Relaxed structures: AuNbS3

One point defect at a time was put into AuNbS3: Au vacancy; S interstitial; H interstitial. The perfect cell has 30 atoms. Its lattice was held, and the atoms relaxed.

AuNbS3 (Cmcm), relaxed in r2SCAN (VASP):
{"group": "Cmcm", "cell": {"a": 3.395, "b": 14.356, "c": 7.651}, "sites": [["Au", "4a", 0, 0, 0], ["Nb", "4c", 0, 0.2656, 0.75], ["S", "4c", 0, 0.096, 0.25], ["S", "8f", 0, 0.3235, 0.0727]]}

AuNbS3 (Cmcm), relaxed in PBEsol (VASP):
{"group": "Cmcm", "cell": {"a": 3.327, "b": 14.124, "c": 7.606}, "sites": [["Au", "4a", 0, 0, 0], ["Nb", "4c", 0, 0.2655, 0.75], ["S", "4c", 0, 0.0963, 0.25], ["S", "8f", 0, 0.3256, 0.071]]}

A neutral Au vacancy in AuNbS3 (Cmcm), 30-atom cell, relaxed in r2SCAN (VASP):
{"group": "C2/m", "cell": {"a": 14.356, "b": 10.186, "c": 7.651, "beta": 90.0}, "sites": [["Au", "2c", 0, 0, 0.5], ["Au", "4g", 0, 0.3334, 0], ["Au", "4h", 0, 0.3307, 0.5], ["Nb", "4i", 0.2347, 0.5, 0.7506], ["Nb", "8j", 0.233, 0.164, 0.7499], ["S", "4i", 0.099, 0, 0.7481], ["S", "4i", 0.176, 0.5, 0.4276], ["S", "4i", 0.1772, 0.5, 0.0724], ["S", "8j", 0.0952, 0.3326, 0.7503], ["S", "8j", 0.1762, 0.1667, 0.0744], ["S", "8j", 0.1784, 0.1675, 0.4259]]}

A neutral Au vacancy in AuNbS3 (Cmcm), 30-atom cell, relaxed in PBEsol (VASP):
{"group": "C2/m", "cell": {"a": 14.124, "b": 9.982, "c": 7.606, "beta": 90.0}, "sites": [["Au", "2c", 0, 0, 0.5], ["Au", "4g", 0, 0.3356, 0], ["Au", "4h", 0, 0.3302, 0.5], ["Nb", "4i", 0.2359, 0.5, 0.7503], ["Nb", "8j", 0.2336, 0.1647, 0.7504], ["S", "4i", 0.0978, 0, 0.7511], ["S", "4i", 0.1743, 0.5, 0.4299], ["S", "4i", 0.1752, 0.5, 0.0696], ["S", "8j", 0.0958, 0.3331, 0.7502], ["S", "8j", 0.1734, 0.1674, 0.072], ["S", "8j", 0.1754, 0.1675, 0.4291]]}

A neutral S interstitial in AuNbS3 (Cmcm), 30-atom cell, relaxed in r2SCAN (VASP):
31
Lattice="0 0 -7.6512 -5.093 7.1778 0 5.093 7.1778 0" pbc="T T T"
Au -1.714 7.179 -7.596
S 1.659 2.501 -7.073
S -1.714 2.654 -7.144
S 0.006 9.678 -7.073
S 3.379 7.899 -6.723
Nb 0.035 3.801 -5.66
S 1.616 5.69 -5.662
S -1.714 5.767 -5.682
Nb -1.714 10.951 -5.715
Nb 1.63 10.979 -5.66
S 0.049 12.868 -5.662
S 1.708 2.495 -4.346
S -1.714 2.569 -4.31
S -0.043 9.673 -4.346
Au -5.041 7.153 -3.815
Au -1.714 7.165 -3.785
Au 1.613 7.153 -3.815
S -1.714 11.814 -3.257
S 0.006 4.652 -3.23
S 1.659 11.83 -3.23
S 0.037 1.419 -1.97
S 1.629 8.597 -1.97
Nb -1.714 3.382 -1.924
Nb 1.68 3.355 -1.896
S -1.714 8.555 -1.879
Nb -0.015 10.532 -1.896
S 0.007 4.691 -0.514
S -1.714 11.802 -0.528
S 1.658 11.869 -0.514
Au -4.702 7.035 -0.129
Au 1.274 7.035 -0.129

A neutral S interstitial in AuNbS3 (Cmcm), 30-atom cell, relaxed in PBEsol (VASP):
31
Lattice="0 0 -7.6058 -4.9909 7.0622 0 4.9909 7.0622 0" pbc="T T T"
Au -1.68 7.051 -7.578
S -1.68 2.584 -7.123
S 1.63 2.45 -7.049
S 0.002 9.512 -7.049
S 3.311 7.682 -6.746
S -1.68 5.658 -5.655
Nb -1.68 10.803 -5.687
Nb 0.007 3.731 -5.632
S 1.57 5.617 -5.624
Nb 1.625 10.794 -5.632
S 0.062 12.679 -5.624
S -1.68 2.426 -4.285
S 1.676 2.433 -4.317
S -0.045 9.495 -4.317
Au -4.897 7.031 -3.77
Au 1.538 7.031 -3.77
Au -1.68 7.065 -3.788
S -1.68 11.681 -3.259
S -0.009 4.594 -3.228
S 1.641 11.657 -3.228
S 0.054 1.39 -1.937
Nb -1.68 3.298 -1.915
Nb 1.653 3.313 -1.894
S -1.68 8.434 -1.884
S 1.577 8.452 -1.937
Nb -0.021 10.376 -1.894
S -0.007 4.621 -0.504
S -1.68 11.65 -0.522
S 1.639 11.683 -0.504
Au -4.52 6.98 -0.045
Au 1.16 6.98 -0.045

A neutral H interstitial in AuNbS3 (Cmcm), 30-atom cell, relaxed in r2SCAN (VASP):
31
Lattice="0 0 -7.6512 -5.093 7.1778 0 5.093 7.1778 0" pbc="T T T"
S -1.65 2.556 -7.159
S 1.723 2.485 -7.107
S 0.038 9.654 -7.1
H 3.842 8.37 -7.027
S 1.741 5.768 -5.764
Nb -1.665 10.959 -5.755
Nb 0.063 3.828 -5.747
S -1.666 5.755 -5.741
Nb 1.719 10.967 -5.729
S 0.043 12.917 -5.743
S -1.642 2.475 -4.429
S 1.738 2.491 -4.396
S 0.028 9.653 -4.392
Au -5.03 7.138 -3.853
Au 1.723 7.146 -3.857
Au -1.662 7.145 -3.835
S 0.05 4.621 -3.286
S -1.655 11.792 -3.285
S 1.737 11.781 -3.275
Nb -1.637 3.304 -1.965
S 0.06 1.333 -1.941
Nb 1.745 3.323 -1.927
S -1.658 8.524 -1.92
S 1.728 8.516 -1.94
Nb 0.034 10.489 -1.924
S 0.044 4.64 -0.592
S -1.653 11.79 -0.571
S 1.76 11.784 -0.566
Au 1.634 7.096 -0.064
Au -4.964 7.069 -0.048
Au -1.662 7.144 -0.002

A neutral H interstitial in AuNbS3 (Cmcm), 30-atom cell, relaxed in PBEsol (VASP):
31
Lattice="0 0 -7.6058 -4.9909 7.0622 0 4.9909 7.0622 0" pbc="T T T"
S 1.686 2.422 -7.076
S -1.623 2.499 -7.122
S 0.032 9.477 -7.069
H 3.838 8.161 -7.033
Nb 0.057 3.758 -5.711
S -1.637 5.66 -5.704
S 1.698 5.678 -5.73
Nb -1.637 10.786 -5.721
Nb 1.686 10.781 -5.692
S 0.045 12.705 -5.706
S -1.61 2.403 -4.385
S 1.701 2.427 -4.357
S 0.021 9.474 -4.353
Au -4.917 7.029 -3.833
Au -1.633 7.032 -3.81
Au 1.673 7.035 -3.831
S 0.045 4.579 -3.275
S -1.626 11.641 -3.278
S 1.701 11.622 -3.264
S 0.065 1.317 -1.93
Nb -1.607 3.255 -1.946
Nb 1.708 3.276 -1.916
S -1.627 8.395 -1.908
S 1.687 8.387 -1.926
Nb 0.028 10.327 -1.913
S 0.042 4.592 -0.572
S -1.625 11.636 -0.556
S 1.718 11.623 -0.545
Au -4.814 6.937 -0.06
Au 1.56 6.984 -0.063
Au -1.626 7.03 -0.002
